Relaxed structures: Ti4CrFe2Ni

In Ti4CrFe2Ni, every Ni atom was replaced by Co, Cu, Ir or Pt. Each began in the structure of Ti4CrFe2Ni, and the atoms and the lattice relaxed within its symmetry.

Ti4CrFe2Pt (R3m), held on the lattice of Ti4CrFe2Ni, relaxed in PBE:
{"group": "R3m", "cell": {"a": 4.227, "c": 20.568}, "sites": [["Cr", "3a", 0, 0, 0.5004], ["Fe", "3a", 0, 0, 0.0001], ["Fe", "3a", 0, 0, 0.7484], ["Pt", "3a", 0, 0, 0.251], ["Ti", "3a", 0, 0, 0.121], ["Ti", "3a", 0, 0, 0.3798], ["Ti", "3a", 0, 0, 0.6297], ["Ti", "3a", 0, 0, 0.8696]]}
